Relaxed structures: In4AlAs5

The amount of Cd in In4AlAs5 was varied, by putting it in place of one In atom (site 2 of 4) in cells of 30 and 10 atoms. In each cell the atoms and the lattice relaxed.

Cd substituting for In (site 2 of 4) in In4AlAs5 (R3m), 8.33% Cd, relaxed in PBE (VASP):
30
Lattice="6.4621 -3.7338 0.0168 6.4595 3.7293 0.0337 2.2221 1.283 17.5831" pbc="T T T"
In 4.319 0.005 2.535
In 8.617 0.007 2.547
In 6.467 3.728 2.547
As 6.464 -1.252 3.46
As 10.764 -1.242 3.476
As 8.619 2.489 3.484
In 6.482 -1.22 6.139
In 4.338 2.492 6.139
In 8.624 2.491 6.168
As 8.629 -2.479 7.081
As 6.47 1.248 7.063
As 10.784 1.248 7.097
Cd 6.503 1.266 9.718
In 8.657 -2.463 9.773
In 10.812 1.261 9.79
As 4.349 0.022 10.636
As 8.634 0.026 10.656
As 6.494 3.732 10.656
In 4.363 0.03 13.287
In 8.695 0.025 13.302
In 12.987 0.05 13.318
As 6.523 -1.2 14.239
As 4.377 2.515 14.239
As 8.664 2.513 14.25
Al 6.537 -1.201 16.712
Al 4.384 2.529 16.712
Al 8.69 2.528 16.724
As 2.226 1.283 17.407
As 6.534 1.284 17.429
As 10.839 1.283 17.441

Cd substituting for In (site 2 of 4) in In4AlAs5 (R3m), 25% Cd, relaxed in PBE (VASP):
10
Lattice="-4.277 0 -0.0001 2.1385 -3.704 0.0001 0.0005 -2.4697 17.7862" pbc="T T T"
In -2.139 -3.704 2.525
As -2.139 -1.234 3.475
In -2.138 -1.235 6.164
As 0 -2.47 7.126
Cd 0.001 -2.47 9.795
As -2.138 -3.705 10.808
In -2.138 -3.704 13.439
As 0 -4.939 14.423
Al 0 -4.939 16.898
As 0 -2.469 17.618
